TaVSi4 (Cm)

TaVSi4 was modelled from TaNbSi4 (Cm; itself made from TaAs2 by substitution) by replacing Nb by V.

Method
The geometry is from r2SCAN (our DFT code, 500 eV cutoff) under symmetry constraints. Values from PBEsol (our DFT code) follow a separate relaxation.

Computing times, on virtual CPUs of a shared AMD EPYC server
Method | k-points | One run
r2SCAN (our DFT code) | 14×14×5 | 1.9 min on 1 CPU
PBEsol (our DFT code) | 14×14×5 | 68 s on 1 CPU
rMS-RPBEl (VASP) | 14×14×5 | not given
MS2 (VASP) | 14×14×5 | not given
HISS (our DFT code) | 11×11×4 | 92 s on 4 CPUs
HSE06 (our DFT code) | 11×11×4 | 2.2 min on 4 CPUs
PBEsol+DMFT (w2dynamics) | 14×14×14 | not given
One run is the wall time to compute the 6-atom cell from scratch, at fixed geometry with those k-points, plus any analysis of its bands, orbitals and charges, which differs between methods. DMFT's k-points and times are for primitive cells, which can have fewer atoms, and one run covers its bands and all the iterations of its loop.

The plasma energy is the unscreened one, from the bands' slopes on the Fermi surface, which was sampled on a fine grid of its own, and not on the k-mesh. It is not the plasmon's energy, which is shifted by transitions between bands. Among metals that have been measured, Drude fits to optical data mostly come within 10% of such values for simple and noble metals. They are up to about 40% lower for transition metals and their compounds, and lower still for strongly correlated ones. The mean over directions is a root mean square. Spin-orbit coupling can matter with Ta: in tests on metals with 5d elements, it lowered the plasma energy by 5% typically and 17% at most. The product ρλ of resistivity and mean free path follows from the Fermi surface alone, which was sampled on a fine grid of its own, and not on the k-mesh. It assumes one mean free path λ for all electrons, and gives neither ρ nor λ by itself. The smaller it is, the less resistivity a thin film's or wire's surfaces add. As a guide to real films it is rough: among metals that have been measured, fits to resistivity against thickness match it for some, and are larger for most, at times tenfold. The mean over directions is a harmonic one. Spin-orbit coupling can matter with Ta: in tests on W and Pt, it raised ρλ by 10 to 25%.

Structure
The crystal is monoclinic (Cm). Its primitive cell in fractional coordinates:
a, b, c = 4.802, 4.802, 7.975 Å; α, β, γ = 114.55°, 114.55°, 32.98°
Si 0.1542 0.1542 0.5497
Si 0.8631 0.8631 0.4776
Si 0.6151 0.6151 0.8788
Si 0.3665 0.3665 0.0878
V 0.8607 0.8607 0.8098
Ta 0.1404 0.1404 0.1963

Stability
At 0 K, PBEsol finds it unstable against strain.

Properties
Property | r2SCAN | PBEsol
Formation energy (eV/atom) | −0.029 | −0.162
Volume per atom (Å³) | 15.04 | 14.73
Drude plasma energy (mean over directions), in eV | 4.09 | 4.07
Resistivity times mean free path, ρλ (mean over directions), in 10⁻¹⁶ Ω m² | 13.5 | 13.4

It has no band gap in r2SCAN, and the states at the Fermi level are mainly Si p, V d and Ta d. It has none in HISS or HSE06 either. Dynamical mean-field theory (PBEsol+DMFT in w2dynamics; U = 4.9 eV and J = 0.64 eV on V d) describes the paramagnet at 600 K. Such results depend on U and J. The paramagnet is a Fermi liquid. It has a mass enhancement of 1.1 and no large unscreened d moment.